Relaxed structures: AgSbSe2

A uniaxial stress strained AgSbSe2 along [110]. Positive strain is tensile. The atoms and the rest of the lattice relaxed, so that the only stress is the imposed one.

AgSbSe2 (P4/mmm), unstable to distortion according to a learned potential, relaxed in RPBE (VASP):
{"group": "P4/mmm", "cell": {"a": 4.169, "c": 5.707}, "sites": [["Ag", "1c", 0.5, 0.5, 0], ["Sb", "1b", 0, 0, 0.5], ["Se", "1a", 0, 0, 0], ["Se", "1d", 0.5, 0.5, 0.5]]}

AgSbSe2 (P4/mmm), unstable to distortion according to a learned potential, relaxed in r2SCAN+D4 (VASP):
{"group": "P4/mmm", "cell": {"a": 4.067, "c": 5.602}, "sites": [["Ag", "1c", 0.5, 0.5, 0], ["Sb", "1b", 0, 0, 0.5], ["Se", "1a", 0, 0, 0], ["Se", "1d", 0.5, 0.5, 0.5]]}

AgSbSe2 (P4/mmm), unstable to distortion according to a learned potential, relaxed in LDA (SIESTA):
{"group": "P4/mmm", "cell": {"a": 4.034, "c": 5.572}, "sites": [["Ag", "1c", 0.5, 0.5, 0], ["Sb", "1b", 0, 0, 0.5], ["Se", "1a", 0, 0, 0], ["Se", "1d", 0.5, 0.5, 0.5]]}

AgSbSe2 (P4/mmm), -0.75% uniaxial strain along [110], relaxed in r2SCAN (VASP):
{"group": "Cmmm", "cell": {"a": 5.74, "b": 5.793, "c": 5.633}, "sites": [["Ag", "2b", 0, 0.5, 0], ["Sb", "2d", 0, 0, 0.5], ["Se", "2a", 0, 0, 0], ["Se", "2c", 0, 0.5, 0.5]]}

AgSbSe2 (P4/mmm), -0.75% uniaxial strain along [110], relaxed in PBEsol (GPAW):
{"group": "Cmmm", "cell": {"a": 5.661, "b": 5.713, "c": 5.575}, "sites": [["Ag", "2b", 0, 0.5, 0], ["Sb", "2d", 0, 0, 0.5], ["Se", "2a", 0, 0, 0], ["Se", "2c", 0, 0.5, 0.5]]}

AgSbSe2 (P4/mmm), -0.75% uniaxial strain along [110], relaxed in LDA (SIESTA):
{"group": "Cmmm", "cell": {"a": 5.662, "b": 5.715, "c": 5.581}, "sites": [["Ag", "2b", 0, 0.5, 0], ["Sb", "2d", 0, 0, 0.5], ["Se", "2a", 0, 0, 0], ["Se", "2c", 0, 0.5, 0.5]]}

AgSbSe2 (P4/mmm), +0.75% uniaxial strain along [110], relaxed in r2SCAN (VASP):
{"group": "Cmmm", "cell": {"a": 5.773, "b": 5.827, "c": 5.615}, "sites": [["Ag", "2b", 0, 0.5, 0], ["Sb", "2d", 0, 0, 0.5], ["Se", "2a", 0, 0, 0], ["Se", "2c", 0, 0.5, 0.5]]}

AgSbSe2 (P4/mmm), +0.75% uniaxial strain along [110], relaxed in PBEsol (GPAW):
{"group": "Cmmm", "cell": {"a": 5.696, "b": 5.747, "c": 5.556}, "sites": [["Ag", "2b", 0, 0.5, 0], ["Sb", "2d", 0, 0, 0.5], ["Se", "2a", 0, 0, 0], ["Se", "2c", 0, 0.5, 0.5]]}

AgSbSe2 (P4/mmm), +0.75% uniaxial strain along [110], relaxed in LDA (SIESTA):
{"group": "Cmmm", "cell": {"a": 5.696, "b": 5.748, "c": 5.565}, "sites": [["Ag", "2b", 0, 0.5, 0], ["Sb", "2d", 0, 0, 0.5], ["Se", "2a", 0, 0, 0], ["Se", "2c", 0, 0.5, 0.5]]}

AgSbSe2 (P4/mmm), +1.5% uniaxial strain along [110], relaxed in r2SCAN (VASP):
{"group": "Cmmm", "cell": {"a": 5.763, "b": 5.87, "c": 5.607}, "sites": [["Ag", "2b", 0, 0.5, 0], ["Sb", "2d", 0, 0, 0.5], ["Se", "2a", 0, 0, 0], ["Se", "2c", 0, 0.5, 0.5]]}

AgSbSe2 (P4/mmm), +1.5% uniaxial strain along [110], relaxed in PBEsol (GPAW):
{"group": "Cmmm", "cell": {"a": 5.687, "b": 5.789, "c": 5.549}, "sites": [["Ag", "2b", 0, 0.5, 0], ["Sb", "2d", 0, 0, 0.5], ["Se", "2a", 0, 0, 0], ["Se", "2c", 0, 0.5, 0.5]]}

AgSbSe2 (P4/mmm), +1.5% uniaxial strain along [110], relaxed in RPBE (VASP):
{"group": "Cmmm", "cell": {"a": 5.873, "b": 5.984, "c": 5.692}, "sites": [["Ag", "2b", 0, 0.5, 0], ["Sb", "2d", 0, 0, 0.5], ["Se", "2a", 0, 0, 0], ["Se", "2c", 0, 0.5, 0.5]]}

AgSbSe2 (P4/mmm), +1.5% uniaxial strain along [110], relaxed in r2SCAN+D4 (VASP):
{"group": "Cmmm", "cell": {"a": 5.731, "b": 5.838, "c": 5.586}, "sites": [["Ag", "2b", 0, 0.5, 0], ["Sb", "2d", 0, 0, 0.5], ["Se", "2a", 0, 0, 0], ["Se", "2c", 0, 0.5, 0.5]]}

AgSbSe2 (P4/mmm), +1.5% uniaxial strain along [110], relaxed in LDA (SIESTA):
{"group": "Cmmm", "cell": {"a": 5.686, "b": 5.791, "c": 5.559}, "sites": [["Ag", "2b", 0, 0.5, 0], ["Sb", "2d", 0, 0, 0.5], ["Se", "2a", 0, 0, 0], ["Se", "2c", 0, 0.5, 0.5]]}

AgSbSe2 (P4/mmm), +1.5% uniaxial strain along [110], other dimensions held, relaxed in r2SCAN (VASP):
{"group": "Cmmm", "cell": {"a": 5.783, "b": 5.87, "c": 5.623}, "sites": [["Ag", "2b", 0, 0.5, 0], ["Sb", "2d", 0, 0, 0.5], ["Se", "2a", 0, 0, 0], ["Se", "2c", 0, 0.5, 0.5]]}

AgSbSe2 (P4/mmm), +1.5% uniaxial strain along [110], other dimensions held, relaxed in PBEsol (GPAW):
{"group": "Cmmm", "cell": {"a": 5.704, "b": 5.789, "c": 5.566}, "sites": [["Ag", "2b", 0, 0.5, 0], ["Sb", "2d", 0, 0, 0.5], ["Se", "2a", 0, 0, 0], ["Se", "2c", 0, 0.5, 0.5]]}

AgSbSe2 (P4/mmm), +1.5% uniaxial strain along [110], other dimensions held, relaxed in LDA (SIESTA):
{"group": "Cmmm", "cell": {"a": 5.705, "b": 5.791, "c": 5.572}, "sites": [["Ag", "2b", 0, 0.5, 0], ["Sb", "2d", 0, 0, 0.5], ["Se", "2a", 0, 0, 0], ["Se", "2c", 0, 0.5, 0.5]]}
